Relaxed structures: LaYO3

Films of LaYO3 with (11-20) faces were cut to different thicknesses. Each has the bulk's composition, and bare surfaces. The in-plane lattice was held at the bulk's, and all atoms relaxed.

The (11-20) surface of LaYO3 (P3m1), 3.8 Å film, relaxed in PBE (Quantum ESPRESSO):
10
Lattice="6.0539 0 0 0 6.609 0 0 0 14.9079" pbc="T T F"
O 2.186 5.439 6.197
La 4.468 5.427 6.459
O 3.755 3.234 6.679
O 0.167 1.368 6.942
Y 1.532 3.258 7.008
Y 1.532 6.562 7.9
O 0.167 4.672 7.966
O 3.755 6.538 8.228
La 4.468 2.123 8.449
O 2.186 2.134 8.711

The (11-20) surface of LaYO3 (P3m1), 5.7 Å film, relaxed in PBE (Quantum ESPRESSO):
15
Lattice="6.0539 0 0 0 6.609 0 0 0 16.8157" pbc="T T F"
O 3.969 3.305 6.216
Y 1.9 3.2 6.464
O 2.03 5.271 6.558
La 4.478 5.636 6.575
O 0.018 0.955 6.892
O 3.629 0.118 8.408
La 4.788 2.283 8.408
O 2.163 2.477 8.408
O 5.63 4.724 8.408
Y 1.378 6.536 8.408
O 0.018 0.955 9.924
La 4.478 5.636 10.241
O 2.03 5.271 10.258
Y 1.9 3.2 10.352
O 3.969 3.305 10.599

The (11-20) surface of LaYO3 (P3m1), 7.6 Å film, relaxed in PBE (Quantum ESPRESSO):
20
Lattice="6.0539 0 0 0 6.609 0 0 0 18.7236" pbc="T T F"
O 2.103 5.407 6.368
La 4.411 5.371 6.382
O 3.714 3.22 6.489
O 0.286 1.389 6.891
Y 1.539 3.25 6.904
Y 1.608 0.018 8.106
O 5.954 4.427 8.097
O 3.893 6.603 8.159
La 4.62 2.225 8.396
O 2.142 2.236 8.706
O 2.142 5.541 10.017
La 4.62 5.53 10.328
O 5.954 1.122 10.627
Y 1.608 3.323 10.617
O 3.893 3.299 10.565
O 0.286 4.693 11.833
Y 1.539 6.554 11.82
O 3.714 6.525 12.234
La 4.411 2.067 12.342
O 2.103 2.103 12.356
